Relaxed structures: SrInAlGe2

In SrInAlGe2, every Sr atom was replaced by Ca, Ba or La. Each began in the structure of SrInAlGe2, and the atoms and the lattice relaxed within its symmetry.

SrInAlGe2 (P3m1), relaxed in WC (GPAW):
{"group": "P3m1", "cell": {"a": 4.362, "c": 7.45}, "sites": [["Al", "1a", 0, 0, 0.6359], ["Ge", "1a", 0, 0, 0.261], ["Ge", "1c", "2/3", "1/3", 0.7429], ["In", "1c", "2/3", "1/3", 0.372], ["Sr", "1b", "1/3", "2/3", 0.0001]]}

CaInAlGe2 (P3m1), relaxed in WC (GPAW):
{"group": "P3m1", "cell": {"a": 4.309, "c": 7.144}, "sites": [["Al", "1a", 0, 0, 0.641], ["Ca", "1b", "1/3", "2/3", 0.9999], ["Ge", "1a", 0, 0, 0.2458], ["Ge", "1c", "2/3", "1/3", 0.756], ["In", "1c", "2/3", "1/3", 0.3692]]}

BaInAlGe2 (P3m1), relaxed in WC (GPAW):
{"group": "P3m1", "cell": {"a": 4.419, "c": 7.746}, "sites": [["Al", "1a", 0, 0, 0.6318], ["Ba", "1b", "1/3", "2/3", 0.0005], ["Ge", "1a", 0, 0, 0.2739], ["Ge", "1c", "2/3", "1/3", 0.7316], ["In", "1c", "2/3", "1/3", 0.3743]]}

LaInAlGe2 (P3m1), relaxed in WC (GPAW):
{"group": "P3m1", "cell": {"a": 4.468, "c": 6.891}, "sites": [["Al", "1a", 0, 0, 0.6491], ["Ge", "1a", 0, 0, 0.2619], ["Ge", "1c", "2/3", "1/3", 0.747], ["In", "1c", "2/3", "1/3", 0.3561], ["La", "1b", "1/3", "2/3", 0.9978]]}

LaInAlGe2 (P3m1), relaxed in r2SCAN (our DFT code):
{"group": "P3m1", "cell": {"a": 4.479, "c": 7.021}, "sites": [["Al", "1a", 0, 0, 0.6456], ["Ge", "1a", 0, 0, 0.2675], ["Ge", "1c", "2/3", "1/3", 0.7427], ["In", "1c", "2/3", "1/3", 0.359], ["La", "1b", "1/3", "2/3", 0.9973]]}

LaInAlGe2 (P3m1), held on the lattice of SrInAlGe2, relaxed in PBEsol (our DFT code):
{"group": "P3m1", "cell": {"a": 4.357, "c": 7.425}, "sites": [["Al", "1a", 0, 0, 0.6458], ["Ge", "1a", 0, 0, 0.2577], ["Ge", "1c", "2/3", "1/3", 0.7426], ["In", "1c", "2/3", "1/3", 0.3694], ["La", "1b", "1/3", "2/3", 0.9965]]}

LaInAlGe2 (P3m1), held on the lattice of SrInAlGe2, relaxed in WC (GPAW):
{"group": "P3m1", "cell": {"a": 4.362, "c": 7.45}, "sites": [["Al", "1a", 0, 0, 0.6453], ["Ge", "1a", 0, 0, 0.2577], ["Ge", "1c", "2/3", "1/3", 0.7427], ["In", "1c", "2/3", "1/3", 0.3695], ["La", "1b", "1/3", "2/3", 0.9968]]}

LaInAlGe2 (P3m1), held on the lattice of SrInAlGe2, relaxed in r2SCAN (our DFT code):
{"group": "P3m1", "cell": {"a": 4.372, "c": 7.556}, "sites": [["Al", "1a", 0, 0, 0.6443], ["Ge", "1a", 0, 0, 0.2627], ["Ge", "1c", "2/3", "1/3", 0.738], ["In", "1c", "2/3", "1/3", 0.3706], ["La", "1b", "1/3", "2/3", 0.9964]]}
